Magnetic moments of GdCu9In2 (P4/mbm)

The starting structure is Materials Project mp-1213603.

VASP relaxed the atoms and the lattice in PBE+U, with PBE PAW potentials (Cu, In_d, Gd), a 520 eV cutoff, Gaussian smearing of 0.1 eV, U = 6 eV on Gd f and 3×3×5 k-points along the computed cell's own vectors. The spins are collinear and spin–orbit coupling is left out, so no moment has an orbital part. An atom's moment is the part within a sphere round it, so the atoms' moments needn't add up to the cell's. In a test, a search of spin orders like the one below ended with antiparallel spins for three in four known antiferromagnets, and with parallel ones for seven in eight ferromagnets.

Computing times, on virtual CPUs of a shared Intel Xeon server
Method | k-points | Work | Runs | Total CPU time
PBE+U (VASP) | 3×3×5 | 1 cell of 24 atoms, relaxed | 6 | 9 h
A total includes any relaxation, mostly from another method's geometry, and further runs for band edges, spin states, other properties or references, whose cells and meshes can differ.

The PBE+U formation energy is against the pure elements, each relaxed by the same method, and has no fitted corrections. In a test on known compounds, such values lay typically 0.05 eV per atom from measured enthalpies, and over 0.18 in one case of ten. It doesn't show whether the crystal is stable against other compounds.

The crystal is tetragonal (P4/mbm). Its 24-atom cell in extended XYZ format, in Å:
24
Lattice="8.5083 0 0 0 8.5083 0 0 0 5.0166" pbc="T T T"
Cu 4.254 0 2.508
Cu 0 4.254 2.508
Cu 1.74 0.536 2.508
Cu 6.769 7.972 2.508
Cu 0.536 6.769 2.508
Cu 5.994 3.718 2.508
Cu 7.972 1.74 2.508
Cu 2.514 4.79 2.508
Cu 4.79 5.994 2.508
Cu 3.718 2.514 2.508
Cu 5.756 1.502 1.24
Cu 2.752 7.006 3.777
Cu 2.752 7.006 1.24
Cu 1.502 2.752 1.24
Cu 1.502 2.752 3.777
Cu 5.756 1.502 3.777
Cu 7.006 5.756 3.777
Cu 7.006 5.756 1.24
In 1.057 5.312 0
In 7.451 3.197 0
In 5.312 7.451 0
In 3.197 1.057 0
Gd 0 0 0
Gd 4.254 4.254 0

Spin moments in μB, in the same order of atoms:
PBE+U: 0.00 0.00 0.00 0.00 0.00 0.00 0.00 0.00 0.00 0.00 0.00 0.00 0.00 0.00 0.00 0.00 0.00 0.00 0.00 0.00 0.00 0.00 6.93 −6.93

Property | Method and value
Net spin moment of the 24-atom cell | PBE+U gives 0.00 μB
Formation energy | PBE+U gives −0.129 eV/atom
Volume | PBE+U gives 15.13 Å³ per atom

In PBE+U the state given has antiparallel spins that cancel, and no gap or one of under 0.1 eV. Its spins started with sizes of 7 μB on Gd. The crystal was first relaxed from a start with parallel spins, and one other pattern of signs was then tried at that geometry. That lay 1 meV per atom of Gd below the first state, so it was relaxed in its turn and is the one given. The first had parallel spins, with a net moment of 14.57 μB for this cell. So small a difference leaves the true order open. The relaxation kept the symmetry of the atoms and their starting spins. Any distortions of under 0.02 Å were then averaged out.